Relaxed structures: Ti

In pure Ti, every Ti atom was replaced by Fe, Zr, Nb or Ta. Each began in the structure of Ti, and the atoms and the lattice relaxed within its symmetry.

Ti (P6/mmm), relaxed in rVV10 (VASP):
{"group": "P6/mmm", "cell": {"a": 4.583, "c": 2.83}, "sites": [["Ti", "1a", 0, 0, 0], ["Ti", "2d", "1/3", "2/3", 0.5]]}

Zr (P6/mmm), relaxed in r2SCAN (VASP):
{"group": "P6/mmm", "cell": {"a": 5.039, "c": 3.156}, "sites": [["Zr", "1a", 0, 0, 0], ["Zr", "2d", "1/3", "2/3", 0.5]]}

Zr (P6/mmm), relaxed in SCAN (VASP):
{"group": "P6/mmm", "cell": {"a": 5.023, "c": 3.154}, "sites": [["Zr", "1a", 0, 0, 0], ["Zr", "2d", "1/3", "2/3", 0.5]]}

Zr (P6/mmm), relaxed in rev-vdW-DF2 (CP2K):
{"group": "P6/mmm", "cell": {"a": 5.037, "c": 3.142}, "sites": [["Zr", "1a", 0, 0, 0], ["Zr", "2d", "1/3", "2/3", 0.5]]}

Nb (P6/mmm), unstable to distortion according to a learned potential, relaxed in r2SCAN (VASP):
{"group": "P6/mmm", "cell": {"a": 4.887, "c": 2.659}, "sites": [["Nb", "1a", 0, 0, 0], ["Nb", "2d", "1/3", "2/3", 0.5]]}

Nb (P6/mmm), unstable to distortion according to a learned potential, relaxed in SCAN (VASP):
{"group": "P6/mmm", "cell": {"a": 4.872, "c": 2.658}, "sites": [["Nb", "1a", 0, 0, 0], ["Nb", "2d", "1/3", "2/3", 0.5]]}

Nb (P6/mmm), unstable to distortion according to a learned potential, relaxed in rev-vdW-DF2 (CP2K):
{"group": "P6/mmm", "cell": {"a": 4.88, "c": 2.677}, "sites": [["Nb", "1a", 0, 0, 0], ["Nb", "2d", "1/3", "2/3", 0.5]]}

Ta (P6/mmm), unstable to distortion according to a learned potential, relaxed in rVV10 (VASP):
{"group": "P6/mmm", "cell": {"a": 4.895, "c": 2.756}, "sites": [["Ta", "1a", 0, 0, 0], ["Ta", "2d", "1/3", "2/3", 0.5]]}

Ta (P6/mmm), unstable to distortion according to a learned potential, relaxed in SCAN (VASP):
{"group": "P6/mmm", "cell": {"a": 4.805, "c": 2.685}, "sites": [["Ta", "1a", 0, 0, 0], ["Ta", "2d", "1/3", "2/3", 0.5]]}

Ta (P6/mmm), unstable to distortion according to a learned potential, relaxed in rev-vdW-DF2 (CP2K):
{"group": "P6/mmm", "cell": {"a": 4.836, "c": 2.717}, "sites": [["Ta", "1a", 0, 0, 0], ["Ta", "2d", "1/3", "2/3", 0.5]]}
